Relaxed structures: Mn4FePtNi4

Films of Mn4FePtNi4 with (110) faces were cut to different thicknesses. Each has the bulk's composition, and bare surfaces. The in-plane lattice was held at the bulk's, and all atoms relaxed.

The (110) surface of Mn4FePtNi4 (P4mm), 4.1 Å film, spin-polarized, relaxed in PBEsol:
20
Lattice="14.3948 0 0 0 4.0919 0 0 0 15.0458" pbc="T T F"
Mn 11.541 2.046 6.296
Pt 14.375 2.046 6.302
Mn 2.894 2.046 6.506
Mn 5.801 2.046 6.461
Mn 8.697 2.046 6.453
Fe 1.281 0 6.576
Ni 4.338 0 6.661
Ni 7.249 0 6.678
Ni 10.16 0 6.701
Ni 12.836 0 6.712
Ni 10.16 2.046 8.344
Ni 12.836 2.046 8.334
Ni 4.338 2.046 8.385
Ni 7.249 2.046 8.368
Mn 2.894 0 8.54
Fe 1.281 2.046 8.47
Mn 5.801 0 8.585
Mn 8.697 0 8.592
Pt 14.375 0 8.744
Mn 11.541 0 8.75

The (110) surface of Mn4FePtNi4 (P4mm), 4.1 Å film, spin-polarized, relaxed in r2SCAN:
20
Lattice="15.2469 0 0 0 4.0721 0 0 0 15.0458" pbc="T T F"
Mn 12.216 2.036 6.194
Pt 15.107 2.036 6.231
Mn 6.194 2.036 6.414
Mn 9.261 2.036 6.418
Mn 3.108 2.036 6.491
Fe 1.215 0 6.684
Ni 4.683 0 6.699
Ni 7.723 0 6.716
Ni 10.812 0 6.735
Ni 13.537 0 6.779
Ni 4.683 2.036 8.347
Ni 7.723 2.036 8.329
Ni 10.812 2.036 8.31
Ni 13.537 2.036 8.267
Fe 1.215 2.036 8.362
Mn 3.108 0 8.555
Mn 6.194 0 8.632
Mn 9.261 0 8.628
Pt 15.107 0 8.815
Mn 12.216 0 8.852

The (110) surface of Mn4FePtNi4 (P4mm), 6.1 Å film, spin-polarized, relaxed in PBEsol:
30
Lattice="14.3948 0 0 0 4.0919 0 0 0 17.0915" pbc="T T F"
Mn 11.494 2.046 6.405
Fe 1.397 0 6.479
Mn 2.995 2.046 6.482
Mn 5.815 2.046 6.467
Mn 8.654 2.046 6.47
Pt 14.372 2.046 6.546
Ni 4.368 0 6.649
Ni 10.071 0 6.641
Ni 12.784 0 6.563
Ni 7.233 0 6.659
Mn 2.939 0 8.546
Mn 5.804 0 8.546
Mn 8.659 0 8.546
Mn 11.483 0 8.546
Pt 14.386 0 8.546
Fe 1.51 2.046 8.546
Ni 4.398 2.046 8.546
Ni 7.234 2.046 8.546
Ni 10.051 2.046 8.546
Ni 12.685 2.046 8.546
Ni 4.368 0 10.443
Ni 7.233 0 10.432
Ni 10.071 0 10.45
Ni 12.784 0 10.529
Pt 14.372 2.046 10.545
Fe 1.397 0 10.613
Mn 2.995 2.046 10.609
Mn 5.815 2.046 10.625
Mn 8.654 2.046 10.622
Mn 11.494 2.046 10.687

The (110) surface of Mn4FePtNi4 (P4mm), 6.1 Å film, spin-polarized, relaxed in r2SCAN:
30
Lattice="15.2469 0 0 0 4.0721 0 0 0 17.0915" pbc="T T F"
Mn 6.206 2.036 6.445
Mn 9.158 2.036 6.443
Mn 12.121 2.036 6.38
Mn 3.234 2.036 6.506
Fe 1.448 0 6.556
Ni 4.707 0 6.633
Ni 7.684 0 6.629
Ni 10.634 0 6.607
Ni 13.533 0 6.612
Pt 15.155 2.036 6.571
Mn 3.206 0 8.546
Mn 6.204 0 8.546
Mn 9.161 0 8.546
Mn 12.063 0 8.546
Pt 15.169 0 8.546
Fe 1.549 2.036 8.546
Ni 4.734 2.036 8.546
Ni 7.687 2.036 8.546
Ni 10.626 2.036 8.546
Ni 13.415 2.036 8.546
Fe 1.448 0 10.535
Ni 4.707 0 10.459
Ni 7.684 0 10.463
Ni 10.634 0 10.484
Ni 13.533 0 10.48
Pt 15.155 2.036 10.52
Mn 3.234 2.036 10.586
Mn 6.206 2.036 10.647
Mn 9.158 2.036 10.649
Mn 12.121 2.036 10.711

The (110) surface of Mn4FePtNi4 (P4mm), 8.2 Å film, spin-polarized, relaxed in PBEsol:
40
Lattice="14.3948 0 0 0 4.0919 0 0 0 19.1373" pbc="T T F"
Mn 11.458 2.046 6.299
Mn 8.647 2.046 6.438
Pt 0.01 2.046 6.503
Mn 3.003 2.046 6.476
Mn 5.82 2.046 6.457
Fe 1.383 0 6.563
Ni 12.793 0 6.602
Ni 4.393 0 6.664
Ni 7.238 0 6.672
Ni 10.071 0 6.659
Ni 12.669 2.046 8.368
Mn 2.975 0 8.546
Fe 1.502 2.046 8.52
Ni 4.406 2.046 8.533
Ni 7.243 2.046 8.52
Ni 10.051 2.046 8.484
Mn 5.823 0 8.57
Mn 8.667 0 8.575
Mn 11.484 0 8.604
Pt 14.311 0 8.644
Mn 11.484 2.046 10.533
Pt 14.311 2.046 10.493
Fe 1.502 0 10.618
Ni 4.406 0 10.604
Ni 7.243 0 10.617
Mn 2.975 2.046 10.591
Mn 5.823 2.046 10.567
Mn 8.667 2.046 10.563
Ni 10.051 0 10.653
Ni 12.669 0 10.769
Ni 4.393 2.046 12.473
Ni 7.238 2.046 12.465
Ni 10.071 2.046 12.478
Ni 12.793 2.046 12.535
Pt 0.01 0 12.634
Fe 1.383 2.046 12.574
Mn 3.003 0 12.661
Mn 5.82 0 12.681
Mn 8.647 0 12.7
Mn 11.458 0 12.839

The (110) surface of Mn4FePtNi4 (P4mm), 8.2 Å film, spin-polarized, relaxed in r2SCAN:
40
Lattice="15.2469 0 0 0 4.0721 0 0 0 19.1373" pbc="T T F"
Mn 12.104 2.036 6.35
Mn 6.215 2.036 6.425
Mn 9.14 2.036 6.402
Mn 3.247 2.036 6.512
Fe 1.438 0 6.644
Ni 4.737 0 6.637
Ni 7.681 0 6.633
Ni 10.61 0 6.611
Pt 15.167 2.036 6.632
Ni 13.534 0 6.664
Mn 3.257 0 8.548
Ni 4.756 2.036 8.532
Ni 7.688 2.036 8.52
Ni 10.6 2.036 8.496
Ni 13.391 2.036 8.492
Mn 6.218 0 8.554
Mn 9.147 0 8.552
Mn 12.04 0 8.554
Pt 15.139 0 8.642
Fe 1.603 2.036 8.557
Pt 15.139 2.036 10.495
Fe 1.603 0 10.58
Ni 4.756 0 10.605
Ni 7.688 0 10.617
Ni 10.6 0 10.642
Ni 13.391 0 10.645
Mn 3.257 2.036 10.589
Mn 6.218 2.036 10.583
Mn 9.147 2.036 10.586
Mn 12.04 2.036 10.584
Pt 15.167 0 12.505
Fe 1.438 2.036 12.493
Ni 4.737 2.036 12.501
Ni 7.681 2.036 12.505
Ni 10.61 2.036 12.526
Ni 13.534 2.036 12.474
Mn 3.247 0 12.625
Mn 6.215 0 12.712
Mn 9.14 0 12.735
Mn 12.104 0 12.788
